Relaxed structures: Ba2LaTaO6

One point defect at a time was put into Ba2LaTaO6: La-on-Ba antisite; O interstitial. The perfect cell has 30 atoms. Its lattice was held, and the atoms relaxed.

Ba2LaTaO6 (R-3), relaxed in AM05 (SIESTA):
{"group": "R-3", "cell": {"a": 6.147, "c": 14.726}, "sites": [["Ba", "6c", 0, 0, 0.2533], ["La", "3a", 0, 0, 0], ["O", "18f", 0.0341, 0.456, 0.2449], ["Ta", "3b", 0, 0, 0.5]]}

A neutral La-on-Ba antisite in Ba2LaTaO6 (R-3), 30-atom cell, spin-polarized, relaxed in r2SCAN (VASP):
30
Lattice="-6.1552 0 0 3.0776 -5.3306 0 0 0 14.8077" pbc="T T T"
La 0 0 0.085
Ba 0 -3.554 1.099
O -2.63 -3.352 1.371
O -4.666 -1.377 1.371
O -1.937 -0.601 1.371
Ta -3.078 -1.777 2.484
O -4.073 -3.125 3.684
O -1.412 -1.965 3.684
O -3.748 -0.241 3.684
La 0 0 4.04
La 0 -3.554 4.867
O 1.545 -4.866 6.092
O -1.909 -4.235 6.092
O 0.364 -1.56 6.092
Ba -3.078 -1.777 6.152
Ta 0 0 7.39
O -3.436 -3.709 8.459
O -1.225 -1.121 8.459
O -4.572 -0.501 8.459
Ba 0 -3.554 8.738
La -3.078 -1.777 9.858
O 0.337 -5.164 11.181
O -1.563 -3.04 11.181
O 1.226 -2.457 11.181
Ba 0 0 11.18
Ta 0 -3.554 12.348
O -1.242 -4.65 13.507
O 1.571 -4.082 13.507
O -0.328 -1.93 13.507
Ba -3.078 -1.777 13.588

A neutral La-on-Ba antisite in Ba2LaTaO6 (R-3), 30-atom cell, spin-polarized, relaxed in PBEsol (VASP):
30
Lattice="-6.1228 0 0 3.0614 -5.3025 0 0 0 14.6559" pbc="T T T"
La 0 0 0.089
Ba 0 -3.535 1.074
O -2.598 -3.335 1.345
O -4.651 -1.385 1.345
O -1.936 -0.582 1.345
Ta -3.061 -1.768 2.461
O -4.047 -3.117 3.655
O -1.4 -1.947 3.655
O -3.737 -0.239 3.655
La 0 0 4.012
La 0 -3.535 4.812
O 1.526 -4.862 6.018
O -1.913 -4.193 6.018
O 0.386 -1.55 6.018
Ba -3.061 -1.768 6.082
Ta 0 0 7.315
O -3.448 -3.687 8.379
O -1.206 -1.143 8.379
O -4.53 -0.473 8.379
Ba 0 -3.535 8.666
La -3.061 -1.768 9.755
O 0.368 -5.136 11.056
O -1.57 -3.053 11.056
O 1.203 -2.416 11.056
Ba 0 0 11.067
Ta 0 -3.535 12.221
O -1.222 -4.651 13.375
O 1.577 -4.036 13.375
O -0.355 -1.919 13.375
Ba -3.061 -1.768 13.472

A neutral La-on-Ba antisite in Ba2LaTaO6 (R-3), 30-atom cell, spin-polarized, relaxed in AM05 (SIESTA):
30
Lattice="-6.1472 0 0 3.0736 -5.3237 0 0 0 14.7262" pbc="T T T"
La 0 0 0.088
Ba 0 -3.549 1.082
O -2.626 -3.346 1.36
O -4.658 -1.376 1.36
O -1.937 -0.601 1.36
Ta -3.074 -1.775 2.471
O -4.067 -3.114 3.672
O -1.417 -1.965 3.672
O -3.737 -0.244 3.672
La 0 0 4.022
La 0 -3.549 4.839
O 1.547 -4.867 6.049
O -1.915 -4.23 6.049
O 0.368 -1.55 6.049
Ba -3.074 -1.775 6.095
Ta 0 0 7.351
O -3.437 -3.707 8.415
O -1.218 -1.123 8.415
O -4.565 -0.494 8.415
Ba 0 -3.549 8.709
La -3.074 -1.775 9.799
O 0.338 -5.155 11.115
O -1.56 -3.039 11.115
O 1.222 -2.453 11.115
Ba 0 0 11.121
Ta 0 -3.549 12.28
O -1.239 -4.644 13.437
O 1.567 -4.074 13.437
O -0.329 -1.929 13.437
Ba -3.074 -1.775 13.525

A neutral O interstitial in Ba2LaTaO6 (R-3), 30-atom cell, relaxed in r2SCAN (VASP):
31
Lattice="-6.1552 0 0 3.0776 -5.3306 0 0 0 14.8077" pbc="T T T"
Ba 0.002 -3.518 1.213
O -4.575 -1.205 1.225
O -2.662 -3.323 1.278
O -1.802 -0.643 1.403
Ta -3.095 -1.766 2.47
O -4.407 -2.922 3.402
Ba 3.047 -5.285 3.586
O -3.477 -0.183 3.632
O -1.606 -2.314 3.706
La 0.033 -3.574 4.924
O -5.386 -1.299 5.784
O 1.726 -4.821 6.044
Ba -2.857 -1.744 6.212
O -1.679 -4.127 6.468
O -0.146 -1.904 6.762
Ta -3.035 -5.199 7.418
O -3.403 -3.584 8.442
O -1.435 -0.669 8.639
O -4.723 -0.551 8.645
Ba 0.041 -3.649 8.79
La -3.057 -1.75 9.914
O -1.488 -3.11 11.059
Ba -0.004 -0.019 11.08
O 1.262 -2.493 11.23
O 0.38 -5.207 11.348
Ta -0.02 -3.53 12.37
O -0.437 -1.857 13.395
O -1.307 -4.58 13.461
O 1.457 -3.947 13.64
Ba -3.123 -1.725 13.639
La 3.048 -5.287 14.794

A neutral O interstitial in Ba2LaTaO6 (R-3), 30-atom cell, relaxed in PBEsol (VASP):
31
Lattice="-6.1228 0 0 3.0614 -5.3025 0 0 0 14.6559" pbc="T T T"
Ba 0.006 -3.495 1.197
O -4.572 -1.223 1.207
O -2.618 -3.3 1.255
O -1.814 -0.606 1.38
Ta -3.079 -1.755 2.446
O -4.371 -2.935 3.37
Ba 3.03 -5.265 3.552
O -3.489 -0.182 3.608
O -1.577 -2.272 3.677
La 0.04 -3.555 4.875
O -5.335 -1.285 5.75
O 1.719 -4.831 5.943
Ba -2.82 -1.736 6.144
O -1.667 -4.083 6.399
O -0.13 -1.908 6.702
Ta -3.019 -5.173 7.336
O -3.42 -3.541 8.328
O -1.442 -0.655 8.547
O -4.702 -0.52 8.588
Ba 0.042 -3.651 8.708
La -3.041 -1.75 9.813
O -1.493 -3.135 10.928
Ba -0.002 -0.033 10.958
O 1.236 -2.46 11.098
O 0.411 -5.191 11.24
Ta -0.022 -3.514 12.244
O -1.284 -4.584 13.337
O -0.468 -1.841 13.255
O 1.462 -3.888 13.518
Ba -3.111 -1.708 13.511
La 3.028 -5.256 14.641

A neutral O interstitial in Ba2LaTaO6 (R-3), 30-atom cell, relaxed in AM05 (SIESTA):
31
Lattice="-6.1472 0 0 3.0736 -5.3237 0 0 0 14.7262" pbc="T T T"
Ba 0.005 -3.512 1.196
O -4.578 -1.213 1.222
O -2.654 -3.315 1.269
O -1.813 -0.633 1.383
Ta -3.091 -1.762 2.458
O -4.39 -2.919 3.394
Ba 3.04 -5.283 3.57
O -3.475 -0.182 3.617
O -1.592 -2.296 3.684
La 0.036 -3.568 4.899
O -5.377 -1.291 5.78
O 1.73 -4.83 5.989
Ba -2.843 -1.743 6.169
O -1.674 -4.118 6.433
O -0.157 -1.901 6.729
Ta -3.032 -5.194 7.373
O -3.411 -3.573 8.383
O -1.448 -0.656 8.585
O -4.73 -0.544 8.612
Ba 0.042 -3.661 8.749
La -3.053 -1.755 9.858
O -1.494 -3.124 11
Ba -0.005 -0.028 11.009
O 1.245 -2.484 11.154
O 0.385 -5.202 11.285
Ta -0.017 -3.527 12.3
O -0.437 -1.855 13.321
O -1.282 -4.58 13.408
O 1.47 -3.927 13.561
Ba -3.115 -1.718 13.575
La 3.046 -5.279 14.711
